Crystal record: Ga8Te3Se2S3 (P4mm)

Ga8Te3Se2S3 was modelled from In8Te3Se2S3 (P4mm; itself made from InTe by substitution) by replacing In by Ga.

We optimised the atoms and lattice with plane-wave PBE in VASP, keeping the symmetry.

Computing times, on virtual CPUs of a shared server
Method | k-points | One run
PBE (VASP) | 9×9×1 | 4.3 min on 2 CPUs
One run is the wall time to compute the 16-atom cell from scratch, at fixed geometry with those k-points, plus any analysis of its bands, orbitals and charges, which differs between methods.

An atom moved by 1.9 Å as the cell relaxed, so its bonds may not be those that it was built with. A machine-learned potential finds that this structure, once disturbed, distorts and gains at least 148 meV per atom. The density of states is a broadened average over interpolated bands, and can be 20% or more from the value at the Fermi level itself. The formation energy's elemental references include the S8 molecule.

data_Ga8Te3Se2S3
_symmetry_space_group_name_H-M 'P4mm'
_symmetry_Int_Tables_number 99
_cell_length_a 3.38
_cell_length_b 3.38
_cell_length_c 34.164
_cell_angle_alpha 90
_cell_angle_beta 90
_cell_angle_gamma 90
loop_
_atom_site_label
_atom_site_fract_x
_atom_site_fract_y
_atom_site_fract_z
S1 0.5 0.5 0.077
S2 0.5 0.5 0.34
S3 0.5 0.5 0.55
Se1 0.5 0.5 0.8148
Se2 0.5 0.5 0.9476
Ga1 0 0 0.9798
Ga2 0 0 0.0538
Ga3 0 0 0.2679
Ga4 0 0 0.3666
Ga5 0 0 0.5212
Ga6 0 0 0.6182
Ga7 0 0 0.7661
Ga8 0 0 0.8642
Te1 0.5 0.5 0.2063
Te2 0.5 0.5 0.4451
Te3 0.5 0.5 0.6814

Formation energy (eV/atom): PBE gives −0.092
Volume per atom (Å³): PBE gives 24.39
Density of states within 0.4 eV of E_F (states/eV per atom): PBE gives 0.36

It has no band gap in PBE. The machine-learned potential SevenNet-0 has no result, as it relaxes the crystal to another structure.